Relaxed structures: Hf3TiO8

In Hf3TiO8, every Ti atom was replaced by Si, Zr or Sn. Each began in the structure of Hf3TiO8, and the atoms and the lattice relaxed within its symmetry.

Hf3TiO8 (Pmm2), unstable to distortion according to a learned potential, relaxed in PBEsol (VASP):
{"group": "Pmm2", "cell": {"a": 3.504, "b": 7.04, "c": 5.14}, "sites": [["Hf", "1b", 0, 0.5, 0.9917], ["Hf", "2h", 0.5, 0.2506, 0.4988], ["O", "1c", 0.5, 0, 0.3192], ["O", "1c", 0.5, 0, 0.8366], ["O", "1d", 0.5, 0.5, 0.2887], ["O", "1d", 0.5, 0.5, 0.7897], ["O", "2g", 0, 0.2413, 0.187], ["O", "2g", 0, 0.2495, 0.6962], ["Ti", "1a", 0, 0, 0.01]]}

Hf3SiO8 (Pmm2), unstable to distortion according to a learned potential, relaxed in PBEsol (VASP):
{"group": "Pmm2", "cell": {"a": 3.4, "b": 7.042, "c": 5.295}, "sites": [["Hf", "1b", 0, 0.5, 0.9748], ["Hf", "2h", 0.5, 0.2579, 0.4887], ["O", "1c", 0.5, 0, 0.3821], ["O", "1c", 0.5, 0, 0.8979], ["O", "1d", 0.5, 0.5, 0.2647], ["O", "1d", 0.5, 0.5, 0.7762], ["O", "2g", 0, 0.2212, 0.1654], ["O", "2g", 0, 0.2601, 0.6848], ["Si", "1a", 0, 0, 0.0266]]}

Hf3SnO8 (Pmm2), unstable to distortion according to a learned potential, relaxed in PBEsol (VASP):
{"group": "Pmm2", "cell": {"a": 3.537, "b": 7.162, "c": 5.212}, "sites": [["Hf", "1b", 0, 0.5, 0.9928], ["Hf", "2h", 0.5, 0.2536, 0.4991], ["O", "1c", 0.5, 0, 0.3199], ["O", "1c", 0.5, 0, 0.8099], ["O", "1d", 0.5, 0.5, 0.2969], ["O", "1d", 0.5, 0.5, 0.7985], ["O", "2g", 0, 0.2501, 0.1942], ["O", "2g", 0, 0.2583, 0.6921], ["Sn", "1a", 0, 0, 0.0112]]}

Hf3SiO8 (Pmm2), held on the lattice of Hf3TiO8, relaxed in PBEsol (VASP):
{"group": "Pmm2", "cell": {"a": 3.504, "b": 7.04, "c": 5.14}, "sites": [["Hf", "1b", 0, 0.5, 0.9785], ["Hf", "2h", 0.5, 0.2545, 0.4972], ["O", "1c", 0.5, 0, 0.3636], ["O", "1c", 0.5, 0, 0.8759], ["O", "1d", 0.5, 0.5, 0.2734], ["O", "1d", 0.5, 0.5, 0.7853], ["O", "2g", 0, 0.2202, 0.167], ["O", "2g", 0, 0.2648, 0.6845], ["Si", "1a", 0, 0, 0.0259]]}
